Trigonal PtPdCo4 from first principles

This crystal was built from PtPdNi4 (R-3m; itself made from PtAl2 by substitution) by replacing Ni by Co.

Quantum ESPRESSO relaxed the cell in PBE, with GBRV 1.5 ultrasoft PBE pseudopotentials, cutoffs of 45 Ry for the orbitals and 360 Ry for the density, and Gaussian smearing of 0.1 eV. That geometry also served for rSCAN (VASP) and all-electron WC (FLEUR). A copy was also relaxed with the machine-learned potential PET-OMat-S.

Computing times, on virtual CPUs of a shared server
Method | k-points | One run
PBE (Quantum ESPRESSO) | 9×9×9 | 4.2 min on 8 CPUs
WC (FLEUR) | 9×9×9 | not given
rSCAN (VASP) | 9×9×9 | not given
PET-OMat-S | n/a | under 1 s on 1 CPU
One run is the wall time to compute the 6-atom cell from scratch, at fixed geometry with those k-points, plus any analysis of its bands, orbitals and charges, which differs between methods.

A machine-learned potential finds that this structure, once disturbed, distorts and gains at least 389 meV per atom. Relaxed with PBE (VASP) in place of PBE (Quantum ESPRESSO), this cell has proportions that differ by 4%, so its geometry is uncertain. The density of states is a broadened average over interpolated bands, and can be 20% or more from the value at the Fermi level itself. The spins were started parallel, and another order may lie lower.

The crystal is trigonal (R-3m). Its primitive cell in extended XYZ format, in Å:
6
Lattice="2.1838 3.7824 0 -2.1838 3.7824 0 0 -2.5216 5.0447" pbc="T T T"
Co 0 2.522 0.08
Co 0 0 2.905
Co 0 5.043 2.14
Co 0 2.522 4.965
Pd 0 0 0
Pt 0 2.522 2.522

At 0 K, PET-OMat-S finds it unstable against strain.

Property | PBE | PET-OMat-S | rSCAN | WC
Spin moment per atom (μB) | 1.39 | n/a | 1.43 | 1.35
Volume per atom (Å³) | 13.89 | 13.68 | n/a | n/a
Density of states at E_F (states/eV per atom) | 1.05 | n/a | 0.94 | 1.14

It has no band gap in PBE, and the states at the Fermi level are mainly Co d. In VASP, PBE gives a spin moment per atom of 1.27 μB. Local-orbital PBE in the program CP2K has no result, as it didn't converge within the allowed steps.